Relaxed structures: PtCu15

In PtCu15, every Pt atom was replaced by Co, Ni, Pd or Ir. Each began in the structure of PtCu15, and the atoms and the lattice relaxed within its symmetry.

PtCu15 (P-6m2), relaxed in HSE12s:
{"group": "P-6m2", "cell": {"a": 5.209, "c": 8.456}, "sites": [["Cu", "1b", 0, 0, 0.5], ["Cu", "2h", "1/3", "2/3", 0.251], ["Cu", "3j", 0.5, 0, 0], ["Cu", "3k", 0.0003, 0.5001, 0.5], ["Cu", "6n", 0.3343, 0.1672, 0.2536], ["Pt", "1a", 0, 0, 0]]}

CoCu15 (P-6m2), spin-polarized, relaxed in PBEsol:
{"group": "P-6m2", "cell": {"a": 5.026, "c": 8.231}, "sites": [["Co", "1a", 0, 0, 0], ["Cu", "1b", 0, 0, 0.5], ["Cu", "2h", "1/3", "2/3", 0.25], ["Cu", "3j", 0.5004, 0.0007, 0], ["Cu", "3k", 0.5003, 0.0007, 0.5], ["Cu", "6n", 0.3317, 0.1658, 0.2484]]}

CoCu15 (P-6m2), spin-polarized, relaxed in HSE06:
{"group": "P-6m2", "cell": {"a": 5.139, "c": 8.45}, "sites": [["Co", "1a", 0, 0, 0], ["Cu", "1b", 0, 0, 0.5], ["Cu", "2h", "1/3", "2/3", 0.249], ["Cu", "3j", 0.5007, 0.0013, 0], ["Cu", "3k", 0.0011, 0.5006, 0.5], ["Cu", "6n", 0.3341, 0.167, 0.252]]}

CoCu15 (P-6m2), spin-polarized, relaxed in HSE12s:
{"group": "P-6m2", "cell": {"a": 5.165, "c": 8.495}, "sites": [["Co", "1a", 0, 0, 0], ["Cu", "1b", 0, 0, 0.5], ["Cu", "2h", "1/3", "2/3", 0.2488], ["Cu", "3j", 0.5007, 0.0013, 0], ["Cu", "3k", 0.0013, 0.5006, 0.5], ["Cu", "6n", 0.3345, 0.1673, 0.2526]]}

NiCu15 (P-6m2), relaxed in PBEsol:
{"group": "P-6m2", "cell": {"a": 5.022, "c": 8.246}, "sites": [["Cu", "1b", 0, 0, 0.5], ["Cu", "2h", "1/3", "2/3", 0.2501], ["Cu", "3j", 0.5, 0.0001, 0], ["Cu", "3k", 0.5002, 0.0005, 0.5], ["Cu", "6n", 0.332, 0.166, 0.2489], ["Ni", "1a", 0, 0, 0]]}

NiCu15 (P-6m2), relaxed in HSE06:
{"group": "P-6m2", "cell": {"a": 5.13, "c": 8.362}, "sites": [["Cu", "1b", 0, 0, 0.5], ["Cu", "2h", "1/3", "2/3", 0.2501], ["Cu", "3j", 0.0003, 0.5002, 0], ["Cu", "3k", 0.5002, 0.0004, 0.5], ["Cu", "6n", 0.3312, 0.1656, 0.2485], ["Ni", "1a", 0, 0, 0]]}

NiCu15 (P-6m2), relaxed in HSE12s:
{"group": "P-6m2", "cell": {"a": 5.158, "c": 8.376}, "sites": [["Cu", "1b", 0, 0, 0.5], ["Cu", "2h", "1/3", "2/3", 0.2502], ["Cu", "3j", 0.0006, 0.5003, 0], ["Cu", "3k", 0.5003, 0.0006, 0.5], ["Cu", "6n", 0.3309, 0.1655, 0.2482], ["Ni", "1a", 0, 0, 0]]}

PdCu15 (P-6m2), relaxed in PBEsol:
{"group": "P-6m2", "cell": {"a": 5.072, "c": 8.313}, "sites": [["Cu", "1b", 0, 0, 0.5], ["Cu", "2h", "1/3", "2/3", 0.2496], ["Cu", "3j", 0.5006, 0.0012, 0], ["Cu", "3k", 0.0016, 0.5008, 0.5], ["Cu", "6n", 0.336, 0.168, 0.2547], ["Pd", "1a", 0, 0, 0]]}

PdCu15 (P-6m2), relaxed in HSE06:
{"group": "P-6m2", "cell": {"a": 5.189, "c": 8.41}, "sites": [["Cu", "1b", 0, 0, 0.5], ["Cu", "2h", "1/3", "2/3", 0.2499], ["Cu", "3j", 0.5004, 0.0007, 0], ["Cu", "3k", 0.0016, 0.5008, 0.5], ["Cu", "6n", 0.3356, 0.1678, 0.2545], ["Pd", "1a", 0, 0, 0]]}

PdCu15 (P-6m2), relaxed in HSE12s:
{"group": "P-6m2", "cell": {"a": 5.21, "c": 8.449}, "sites": [["Cu", "1b", 0, 0, 0.5], ["Cu", "2h", "1/3", "2/3", 0.2499], ["Cu", "3j", 0.5003, 0.0006, 0], ["Cu", "3k", 0.0013, 0.5007, 0.5], ["Cu", "6n", 0.3353, 0.1677, 0.2541], ["Pd", "1a", 0, 0, 0]]}

IrCu15 (P-6m2), relaxed in PBEsol:
{"group": "P-6m2", "cell": {"a": 5.079, "c": 8.281}, "sites": [["Cu", "1b", 0, 0, 0.5], ["Cu", "2h", "1/3", "2/3", 0.2505], ["Cu", "3j", 0.5009, 0.0018, 0], ["Cu", "3k", 0.0002, 0.5001, 0.5], ["Cu", "6n", 0.3346, 0.1673, 0.2531], ["Ir", "1a", 0, 0, 0]]}

IrCu15 (P-6m2), relaxed in HSE06:
{"group": "P-6m2", "cell": {"a": 5.175, "c": 8.397}, "sites": [["Cu", "1b", 0, 0, 0.5], ["Cu", "2h", "1/3", "2/3", 0.25], ["Cu", "3j", 0.5008, 0.0017, 0], ["Cu", "3k", 0.5003, 0.0006, 0.5], ["Cu", "6n", 0.3333, 0.1666, 0.2516], ["Ir", "1a", 0, 0, 0]]}

IrCu15 (P-6m2), relaxed in HSE12s:
{"group": "P-6m2", "cell": {"a": 5.194, "c": 8.426}, "sites": [["Cu", "1b", 0, 0, 0.5], ["Cu", "2h", "1/3", "2/3", 0.2496], ["Cu", "3j", 0.5008, 0.0016, 0], ["Cu", "3k", 0.5004, 0.0008, 0.5], ["Cu", "6n", 0.3328, 0.1664, 0.2511], ["Ir", "1a", 0, 0, 0]]}
